Trigonal Zn2HgS2Se from first principles

Zn2HgS2Se was modelled from Cd2HgS2Se (P3m1; itself made from CdS by substitution) by replacing Cd by Zn.

How was it computed?
The geometry is from PBEsol (VASP, 450 eV cutoff) under symmetry constraints. Single-point runs followed with the hybrid HSE03 (VASP). Values from the machine-learned potential MACE-MPA-0 and TPSS (VASP) follow a separate relaxation.

Computing times, on virtual CPUs of a shared server
Method | k-points | One run
PBEsol (VASP) | 7×7×3 | 44 s on 1 CPU
TPSS (VASP) | 7×7×3 | 3.9 min on 2 CPUs
HSE03 (VASP) | 4×4×1 | 3 min on 1 CPU
MACE-MPA-0 | n/a | under 1 s on 1 CPU
One run is the wall time to compute the 6-atom cell from scratch, at fixed geometry with those k-points, plus any analysis of its bands, orbitals and charges, which differs between methods.

Spin-orbit coupling is left out of the properties listed below, though the crystal holds Hg. The formation energy's elemental references include the S8 molecule.

Where are the atoms?
The crystal is trigonal (P3m1). Its primitive cell in extended XYZ format, in Å:
6
Lattice="3.9376 0 0 -1.9688 3.4101 0 0 0 9.9086" pbc="T T T"
S 0 0 2.411
S 0 2.273 9.298
Se 1.969 1.137 5.537
Zn 0 0 0.087
Zn 1.969 1.137 3.108
Hg 0 2.273 6.806

Hg has 1 S at 2.49 and 3 Se at 2.60 Å.

What is known of its stability?
At 0 K, PBEsol finds no imaginary vibration at the zone centre.

What does the calculation predict?
Property | Method and value
Band gap (eV) | PBEsol gives 0.00, HSE03 gives 0.86, TPSS gives 0.15
Formation energy (eV/atom) | PBEsol gives −0.526, MACE-MPA-0 gives −0.531
Volume per atom (Å³) | PBEsol gives 22.17, MACE-MPA-0 gives 23.39, TPSS gives 23.07
Bulk modulus (GPa) | PBEsol gives 65, MACE-MPA-0 gives 54
Shear modulus (GPa) | MACE-MPA-0 gives 21
Debye temperature from elasticity (K) | MACE-MPA-0 gives 223

It has no band gap in PBEsol. Local-orbital vdW-DF in the program SIESTA disagrees on the formation energy, giving −0.679 eV/atom.